Tetragonal BaCdGaGe2 from first principles

This crystal was derived from BaAgGaGe2 (I-4m2) by replacing Ag by Cd.

How was it computed?
Structure relaxed by r2SCAN in a DFT program. Relaxed separately: PBEsol.

Computing times, on virtual CPUs of a shared Intel Xeon server
Method | k-points | One run
r2SCAN | 9×9×9 | 2.8 min on 1 CPU
PBEsol | 9×9×9 | 2.1 min on 1 CPU
r2SCAN+SOC | 9×9×9 | 2.7 min on 2 CPUs
HSE06 | 7×7×7 | 2.3 min on 4 CPUs
HSEsol | 7×7×7 | 2.4 min on 4 CPUs
One run is the wall time to compute the 5-atom cell from scratch, at fixed geometry with those k-points, plus any analysis of its bands, orbitals and charges, which differs between methods.

The plasma energy is the unscreened one, from the bands' slopes on the Fermi surface, which was sampled on a fine grid of its own, and not on the k-mesh. It is not the plasmon's energy, which is shifted by transitions between bands. Among metals that have been measured, Drude fits to optical data mostly come within 10% of such values for simple and noble metals. They are up to about 40% lower for transition metals and their compounds, and lower still for strongly correlated ones. The mean over directions is a root mean square, and can be far from the value in any one direction: here the values in the basal plane and along c differ by a factor of up to 2.0. The product ρλ of resistivity and mean free path follows from the Fermi surface alone, which was sampled on a fine grid of its own, and not on the k-mesh. It assumes one mean free path λ for all electrons, and gives neither ρ nor λ by itself. The smaller it is, the less resistivity a thin film's or wire's surfaces add. As a guide to real films it is rough: among metals that have been measured, fits to resistivity against thickness match it for some, and are larger for most, at times tenfold. The mean over directions is a harmonic one, and can be far from the value in any one direction: here the values in the basal plane and along c differ by a factor of up to 3.3.

Where are the atoms?
data_BaCdGaGe2
_symmetry_space_group_name_H-M 'I-4m2'
_symmetry_Int_Tables_number 119
_cell_length_a 4.835
_cell_length_b 4.835
_cell_length_c 10.418
_cell_angle_alpha 90
_cell_angle_beta 90
_cell_angle_gamma 90
loop_
_atom_site_label
_atom_site_fract_x
_atom_site_fract_y
_atom_site_fract_z
Ga1 0.5 0 0.25
Ge1 0 0 0.3772
Cd1 0 0.5 0.25
Ba1 0 0 0

What does the calculation predict?
Method | Formation energy (eV/atom) | Volume per atom (Å³) | Drude plasma energy (mean over directions), in eV | Resistivity times mean free path, ρλ (mean over directions), in 10⁻¹⁶ Ω m²
r2SCAN | −0.372 | 24.36 | 3.88 | 25.4
PBEsol | −0.374 | 23.61 | 4.17 | 16.8

It has no band gap in r2SCAN. It has none in HSE06 or HSEsol either.

What is known of its stability?
At 0 K, PBEsol finds almost no stiffness against one strain.